Relaxed structures: TaNb2WS8

In TaNb2WS8, one S atom in 24 (site 5 of 8) was replaced by Cl, Se or Br. All runs used one cell of 36 atoms, in which the atoms and the lattice relaxed.

TaNb2WS8 (R3m), relaxed in r2SCAN+D3(BJ):
{"group": "R3m", "cell": {"a": 3.288, "c": 72.86}, "sites": [["Nb", "3a", 0, 0, 0.5006], ["Nb", "3a", 0, 0, 0.7506], ["S", "3a", 0, 0, 0.0625], ["S", "3a", 0, 0, 0.1055], ["S", "3a", 0, 0, 0.3121], ["S", "3a", 0, 0, 0.3549], ["S", "3a", 0, 0, 0.5628], ["S", "3a", 0, 0, 0.6045], ["S", "3a", 0, 0, 0.8125], ["S", "3a", 0, 0, 0.8555], ["Ta", "3a", 0, 0, 0.0002], ["W", "3a", 0, 0, 0.2503]]}

TaNb2WS8 (R3m), relaxed in rVV10:
{"group": "R3m", "cell": {"a": 3.331, "c": 73.284}, "sites": [["Nb", "3a", 0, 0, 0.2495], ["Nb", "3a", 0, 0, 0.4993], ["S", "3a", 0, 0, 0.1442], ["S", "3a", 0, 0, 0.1876], ["S", "3a", 0, 0, 0.3953], ["S", "3a", 0, 0, 0.4374], ["S", "3a", 0, 0, 0.6449], ["S", "3a", 0, 0, 0.6882], ["S", "3a", 0, 0, 0.8944], ["S", "3a", 0, 0, 0.9378], ["Ta", "3a", 0, 0, 0.9999], ["W", "3a", 0, 0, 0.7497]]}

TaNb2WS8 (started in R3m), relaxed in HSE06+D3(BJ):
{"group": "Cm", "cell": {"a": 5.608, "b": 3.237, "c": 23.431, "beta": 94.58}, "sites": [["Nb", "2a", 0.2494, 0, 0.7484], ["Nb", "2a", 0.4994, 0, 0.4983], ["S", "2a", 0.1437, 0, 0.4312], ["S", "2a", 0.1441, 0.5, 0.9324], ["S", "2a", 0.1883, 0, 0.5649], ["S", "2a", 0.1888, 0.5, 0.0663], ["S", "2a", 0.3938, 0.5, 0.6814], ["S", "2a", 0.3947, 0, 0.184], ["S", "2a", 0.438, 0, 0.3139], ["S", "2a", 0.4384, 0.5, 0.8151], ["Ta", "2a", 0.4998, 0.5, 0.9994], ["W", "2a", 0.2497, 0.5, 0.249]]}

Cl substituting for S (site 5 of 8) in TaNb2WS8 (R3m), 1 in 24, relaxed in r2SCAN+D3(BJ):
36
Lattice="-0.0001 5.6909 -0.0001 -4.9285 -2.8454 -0.0001 -1.6418 0.9479 24.3098" pbc="T T T"
Ta -4.928 -2.811 0.023
Ta -3.255 -0.018 0.023
Ta -1.673 2.828 0.023
S -4.928 0.948 1.514
S -1.643 0.948 1.581
S -3.286 3.794 1.581
S -4.928 -0.948 4.54
S -3.286 1.896 4.54
S -1.642 4.742 4.54
W -4.928 0.948 6.06
W -1.643 0.948 6.059
W -3.285 3.794 6.059
S -4.928 -0.949 7.577
S -3.285 1.897 7.577
S -1.643 4.742 7.577
S -3.285 0 10.529
S -4.928 2.845 10.529
S -1.642 2.845 10.53
Nb -4.928 -0.949 12.101
Nb -3.285 1.897 12.101
Nb -1.643 4.742 12.101
S -3.285 0 13.663
S -4.928 2.845 13.663
S -1.643 2.845 13.663
S -4.927 0.948 16.611
S -1.642 0.949 16.612
S -3.285 3.793 16.611
Nb -3.285 0 18.178
Nb -4.928 2.845 18.178
Nb -1.642 2.845 18.178
S -4.927 0.948 19.745
S -1.642 0.949 19.745
S -3.286 3.793 19.745
Cl -1.641 4.742 22.689
S -4.927 -0.949 22.759
S -3.284 1.896 22.759

Cl substituting for S (site 5 of 8) in TaNb2WS8 (R3m), 1 in 24, relaxed in rVV10:
36
Lattice="0 5.7652 -0.0001 -4.9928 -2.8826 -0.0001 -1.6638 0.9606 24.4509" pbc="T T T"
Ta -4.992 -2.845 0.024
Ta -3.295 -0.019 0.024
Ta -1.697 2.863 0.024
S -4.992 0.961 1.537
S -1.664 0.961 1.609
S -3.328 3.843 1.608
S -4.992 -0.96 4.549
S -3.329 1.921 4.549
S -1.663 4.804 4.549
W -4.992 0.961 6.095
W -1.664 0.961 6.093
W -3.328 3.843 6.093
S -4.992 -0.962 7.636
S -3.328 1.922 7.636
S -1.664 4.804 7.636
S -3.329 0 10.579
S -4.993 2.883 10.578
S -1.664 2.883 10.579
Nb -4.993 -0.961 12.173
Nb -3.329 1.922 12.173
Nb -1.664 4.804 12.172
S -3.329 0 13.756
S -4.993 2.883 13.756
S -1.665 2.883 13.756
S -4.992 0.961 16.695
S -1.664 0.961 16.695
S -3.329 3.843 16.695
Nb -3.329 0 18.284
Nb -4.993 2.883 18.284
Nb -1.664 2.882 18.284
S -4.991 0.96 19.872
S -1.664 0.963 19.872
S -3.33 3.843 19.872
Cl -1.663 4.804 22.801
S -4.992 -0.961 22.875
S -3.328 1.921 22.875

Cl substituting for S (site 5 of 8) in TaNb2WS8 (R3m), 1 in 24, relaxed in HSE06+D3(BJ):
36
Lattice="0 5.6031 -0.0001 -4.8524 -2.8015 -0.0001 -1.6166 0.9334 23.3948" pbc="T T T"
Ta -4.852 -2.773 0.024
Ta -3.21 -0.014 0.024
Ta -1.642 2.787 0.024
S -4.852 0.934 1.531
S -1.618 0.934 1.581
S -3.235 3.735 1.581
S -4.852 -0.933 4.309
S -3.236 1.867 4.309
S -1.616 4.669 4.309
W -4.852 0.934 5.83
W -1.617 0.934 5.829
W -3.235 3.735 5.829
S -4.852 -0.934 7.346
S -3.234 1.868 7.346
S -1.618 4.669 7.346
S -3.235 0 10.083
S -4.852 2.801 10.083
S -1.617 2.801 10.083
Nb -1.617 4.669 11.65
Nb -4.852 -0.934 11.65
Nb -3.234 1.867 11.65
S -3.234 0 13.208
S -4.852 2.801 13.208
S -1.617 2.802 13.208
S -4.853 0.934 15.926
S -1.617 0.932 15.927
S -3.233 3.736 15.926
Nb -3.241 0.003 17.49
Nb -4.845 2.805 17.49
Nb -1.617 2.793 17.49
S -4.852 0.933 19.051
S -1.617 0.933 19.051
S -3.234 3.735 19.051
S -4.852 -0.934 21.839
S -3.234 1.867 21.839
Cl -1.617 4.669 21.788

Se substituting for S (site 5 of 8) in TaNb2WS8 (R3m), 1 in 24, relaxed in r2SCAN+D3(BJ):
36
Lattice="0 5.7038 -0.0001 -4.9396 -2.8519 -0.0001 -1.6459 0.9502 24.3545" pbc="T T T"
Ta -4.94 -2.835 0.033
Ta -3.279 -0.008 0.033
Ta -1.661 2.843 0.033
S -4.94 0.951 1.557
S -1.647 0.951 1.598
S -3.293 3.803 1.598
S -4.939 -0.95 4.564
S -3.293 1.901 4.564
S -1.646 4.753 4.564
W -4.939 0.95 6.082
W -1.646 0.95 6.082
W -3.293 3.802 6.082
S -4.939 -0.951 7.597
S -3.292 1.901 7.597
S -1.646 4.753 7.597
S -3.293 0 10.553
S -4.939 2.852 10.552
S -1.646 2.852 10.553
Nb -4.939 -0.951 12.122
Nb -3.293 1.901 12.122
Nb -1.646 4.753 12.122
S -3.293 0 13.681
S -4.939 2.852 13.681
S -1.646 2.852 13.681
S -4.939 0.95 16.628
S -1.646 0.951 16.628
S -3.293 3.802 16.628
Nb -3.291 -0.001 18.194
Nb -4.941 2.851 18.194
Nb -1.646 2.854 18.194
S -4.936 0.949 19.757
S -1.646 0.954 19.757
S -3.296 3.801 19.757
Se -1.646 4.753 22.658
S -4.939 -0.951 22.828
S -3.292 1.901 22.828

Se substituting for S (site 5 of 8) in TaNb2WS8 (R3m), 1 in 24, relaxed in rVV10:
36
Lattice="0 5.779 0 -5.0048 -2.8896 0 -1.6686 0.9633 24.4967" pbc="T T T"
Ta -5.005 -2.872 0.041
Ta -3.321 -0.009 0.041
Ta -1.683 2.881 0.041
S -5.004 0.963 1.586
S -1.668 0.963 1.629
S -3.336 3.853 1.629
S -5.004 -0.963 4.577
S -3.337 1.926 4.577
S -1.667 4.815 4.577
W -5.004 0.963 6.12
W -1.668 0.963 6.119
W -3.336 3.852 6.119
S -5.004 -0.964 7.658
S -3.336 1.926 7.658
S -1.668 4.816 7.658
S -3.337 0 10.598
S -5.005 2.89 10.598
S -1.668 2.89 10.598
Nb -5.005 -0.963 12.19
Nb -3.337 1.926 12.19
Nb -1.668 4.816 12.19
S -3.337 0 13.77
S -5.005 2.89 13.77
S -1.668 2.89 13.77
S -5.005 0.964 16.709
S -1.669 0.964 16.709
S -3.338 3.853 16.709
Nb -3.336 0 18.297
Nb -5.007 2.889 18.297
Nb -1.669 2.892 18.297
S -5.003 0.962 19.882
S -1.669 0.968 19.882
S -3.341 3.851 19.882
Se -1.668 4.816 22.771
S -5.005 -0.963 22.954
S -3.337 1.926 22.954

Br substituting for S (site 5 of 8) in TaNb2WS8 (R3m), 1 in 24, relaxed in r2SCAN+D3(BJ):
36
Lattice="0 5.7004 -0.0001 -4.9367 -2.8502 -0.0001 -1.6449 0.9497 24.4161" pbc="T T T"
Ta -4.937 -2.805 0.074
Ta -3.252 -0.023 0.074
Ta -1.685 2.828 0.074
S -4.937 0.95 1.542
S -1.646 0.95 1.636
S -3.291 3.8 1.636
S -4.936 -0.949 4.584
S -3.292 1.899 4.584
S -1.644 4.749 4.584
W -4.936 0.95 6.103
W -1.645 0.95 6.102
W -3.291 3.8 6.101
S -4.936 -0.951 7.618
S -3.29 1.9 7.618
S -1.646 4.75 7.618
S -3.291 0 10.576
S -4.936 2.85 10.576
S -1.645 2.85 10.576
Nb -4.937 -0.95 12.145
Nb -3.291 1.9 12.145
Nb -1.645 4.75 12.145
S -3.291 0 13.705
S -4.937 2.85 13.705
S -1.645 2.85 13.705
S -4.935 0.949 16.655
S -1.645 0.951 16.655
S -3.292 3.799 16.655
Nb -3.288 -0.002 18.218
Nb -4.939 2.849 18.218
Nb -1.645 2.853 18.218
S -4.931 0.947 19.784
S -1.645 0.956 19.784
S -3.296 3.797 19.784
Br -1.645 4.75 22.678
S -4.936 -0.951 22.919
S -3.29 1.9 22.919

Br substituting for S (site 5 of 8) in TaNb2WS8 (R3m), 1 in 24, relaxed in rVV10:
36
Lattice="0.0001 5.7755 0 -5.0017 -2.8878 0 -1.667 0.9625 24.5493" pbc="T T T"
Ta -5.001 -2.84 0.078
Ta -3.292 -0.024 0.078
Ta -1.709 2.863 0.078
S -5.001 0.962 1.567
S -1.667 0.962 1.666
S -3.334 3.85 1.666
S -5.002 -0.961 4.595
S -3.336 1.924 4.595
S -1.666 4.812 4.595
W -5.002 0.962 6.139
W -1.667 0.963 6.137
W -3.334 3.85 6.137
S -5.002 -0.963 7.678
S -3.334 1.925 7.678
S -1.668 4.813 7.678
S -3.334 0 10.617
S -5.002 2.888 10.617
S -1.667 2.888 10.617
Nb -5.002 -0.963 12.209
Nb -3.334 1.925 12.209
Nb -1.667 4.813 12.209
S -3.335 0 13.791
S -5.002 2.888 13.791
S -1.667 2.888 13.791
S -5.001 0.962 16.731
S -1.667 0.964 16.731
S -3.336 3.85 16.731
Nb -3.333 -0.001 18.316
Nb -5.004 2.887 18.316
Nb -1.667 2.89 18.316
S -4.996 0.959 19.904
S -1.667 0.969 19.904
S -3.34 3.847 19.904
Br -1.667 4.813 22.777
S -5.001 -0.963 23.031
S -3.334 1.925 23.031

Br substituting for S (site 5 of 8) in TaNb2WS8 (R3m), 1 in 24, relaxed in HSE06+D3(BJ):
36
Lattice="0 5.6119 -0.0001 -4.86 -2.8059 -0.0001 -1.6192 0.9349 23.4785" pbc="T T T"
Ta -4.86 -2.768 0.069
Ta -3.208 -0.019 0.069
Ta -1.652 2.787 0.069
S -4.86 0.935 1.558
S -1.62 0.935 1.63
S -3.24 3.741 1.63
S -4.86 -0.934 4.347
S -3.241 1.87 4.347
S -1.618 4.676 4.347
W -4.86 0.935 5.867
W -1.62 0.935 5.865
W -3.24 3.741 5.865
S -4.86 -0.936 7.381
S -3.239 1.871 7.381
S -1.62 4.677 7.381
S -3.24 0 10.117
S -4.86 2.806 10.117
S -1.62 2.806 10.117
Nb -4.86 -0.936 11.683
Nb -3.24 1.871 11.683
Nb -1.62 4.677 11.683
S -3.24 0 13.239
S -4.86 2.806 13.239
S -1.62 2.806 13.239
S -4.856 0.933 15.958
S -1.619 0.939 15.958
S -3.243 3.739 15.958
Nb -3.231 -0.005 17.518
Nb -4.868 2.801 17.518
Nb -1.619 2.815 17.518
S -4.85 0.929 19.079
S -1.619 0.946 19.079
S -3.249 3.735 19.079
Br -1.619 4.676 21.756
S -4.859 -0.936 21.97
S -3.239 1.87 21.97
